Relaxed structures: PdS2

In PdS2, one Pd atom in 8 was replaced by Cu, Rh or Au. All runs used one cell of 24 atoms, in which the atoms and the lattice relaxed.

Cu substituting for Pd in PdS2 (Pbca), 1 in 8, relaxed in PBE+D3(BJ):
24
Lattice="-5.5822 5.6241 -0.0055 -5.5837 -5.6255 -0.0234 5.6035 0.0152 6.699" pbc="T T T"
Pd -2.792 -2.813 -0.012
Pd -5.583 -0.001 -0.014
Pd 0 0 0
Pd -2.791 2.812 -0.003
S -6.167 -2.206 0.58
S -7.788 0.605 0.629
S -2.218 0.598 0.575
S -6.169 3.418 0.591
S -3.363 -2.198 2.743
S 0.604 0.625 2.724
S -4.997 0.606 2.766
S -3.37 3.445 2.763
Pd 0.01 -2.805 3.338
Pd -2.781 0.007 3.335
Cu 2.802 0.008 3.35
Pd 0.011 2.82 3.347
S -2.192 -3.431 3.907
S -6.167 -0.611 3.946
S -0.566 -0.592 3.904
S -2.2 2.212 3.927
S 2.225 -0.591 6.041
S 0.606 -3.404 6.079
S -3.344 -0.584 6.096
S 0.604 2.22 6.091

Rh substituting for Pd in PdS2 (Pbca), 1 in 8, relaxed in PBE+D3(BJ):
24
Lattice="-5.8585 5.8439 0.0162 -5.8434 -5.829 -0.0023 5.8417 0.0033 5.8721" pbc="T T T"
Pd -2.922 -2.914 -0.001
Pd -5.851 0.007 0.007
Pd 0 0 0
Pd -2.929 2.922 0.008
S -6.431 -2.328 0.586
S -2.312 0.619 0.578
S -6.45 3.523 0.61
S -8.225 0.565 0.675
S -3.54 -2.326 2.323
S -5.275 0.621 2.324
S 0.65 0.565 2.391
S -3.488 3.578 2.393
Pd -0.001 -2.913 2.935
Pd -2.93 0.009 2.943
Rh 2.921 0.002 2.936
Pd -0.008 2.924 2.944
S -2.372 -3.56 3.493
S -6.51 -0.546 3.494
S -0.586 -0.603 3.562
S -2.32 2.344 3.563
S 2.365 -0.546 5.211
S 0.59 -3.505 5.275
S -3.548 -0.601 5.307
S 0.571 2.347 5.3

Au substituting for Pd in PdS2 (Pbca), 1 in 8, relaxed in PBE+D3(BJ):
24
Lattice="-5.5726 5.6316 0.0055 -5.5732 -5.6322 -0.0066 5.5737 0.0105 7.026" pbc="T T T"
Pd -2.787 -2.816 -0.003
Pd -5.573 0 -0.001
Pd 0 0 0
Pd -2.786 2.816 0.003
S -6.161 -2.195 0.591
S -7.764 0.622 0.566
S -2.195 0.62 0.607
S -6.163 3.43 0.601
S -3.369 -2.191 2.913
S -4.99 0.612 2.937
S 0.513 0.637 2.85
S -3.378 3.364 2.874
Pd 0 -2.811 3.51
Pd -2.786 0.005 3.512
Au 2.787 0.005 3.513
Pd 0.001 2.821 3.516
S -0.582 -0.603 4.088
S -2.204 2.2 4.112
S -2.194 -3.354 4.151
S -6.085 -0.627 4.174
S 0.591 -3.42 6.424
S -3.377 -0.61 6.418
S 0.588 2.205 6.434
S 2.192 -0.612 6.459
